Computed properties of LiNbCoAl (P-43m)

This crystal was derived from LiNbCoAl (F-43m) by rearranging the Li and Co atoms into a pattern of space group P-43m.

Method
r2SCAN: meta-GGA DFT (VASP), gave the structure
PET-OMat-S: machine-learned potential, relaxed for itself

Computing times, on virtual CPUs of a shared AMD EPYC server
Method | k-points | One run
r2SCAN (VASP) | 5×5×5 | not given
r2SCAN (GPAW) | 5×5×5 | 6.4 min on 8 CPUs
MS0 (VASP) | 5×5×5 | not given
LAK (VASP) | 5×5×5 | not given
HSE06 (VASP) | 3×3×3 | not given
sX-LDA (VASP) | 3×3×3 | not given
PET-OMat-S | n/a | under 1 s on 1 CPU
One run is the wall time to compute the 16-atom cell from scratch, at fixed geometry with those k-points, plus any analysis of its bands, orbitals and charges, which differs between methods.

The properties listed below are for a state with no moment on Co. The density of states is a broadened average over interpolated bands, and can be 20% or more from the value at the Fermi level itself.

Properties
Method | Formation energy (eV/atom) | Volume per atom (Å³) | Density of states within 0.4 eV of E_F (states/eV per atom)
r2SCAN | −0.131 | 13.43 | 0.51
PET-OMat-S | −0.172 | 13.70 | n/a

It has no band gap in r2SCAN, and the states at the Fermi level are mainly Co d and Nb d.

Stability
At 0 K, PET-OMat-S finds it unstable, with imaginary vibration at the zone centre (down to 46i cm⁻¹). In r2SCAN another ordering, of space group F-43m, lies 197 meV/atom lower.

Structure
The crystal is cubic (P-43m). Its primitive cell in fractional coordinates:
a, b, c = 5.99, 5.99, 5.99 Å; α, β, γ = 90°, 90°, 90°
Li 0 0 0
Li 0 0.5 0.5
Li 0.5 0 0.5
Li 0 0 0.5
Co 0.5 0.5 0
Co 0.5 0.5 0.5
Co 0.5 0 0
Co 0 0.5 0
Al 0.7489 0.2511 0.2489
Al 0.7489 0.7489 0.7511
Al 0.2511 0.2511 0.7511
Al 0.2511 0.7489 0.2489
Nb 0.2617 0.7383 0.7617
Nb 0.2617 0.2617 0.2383
Nb 0.7383 0.7383 0.2383
Nb 0.7383 0.2617 0.7617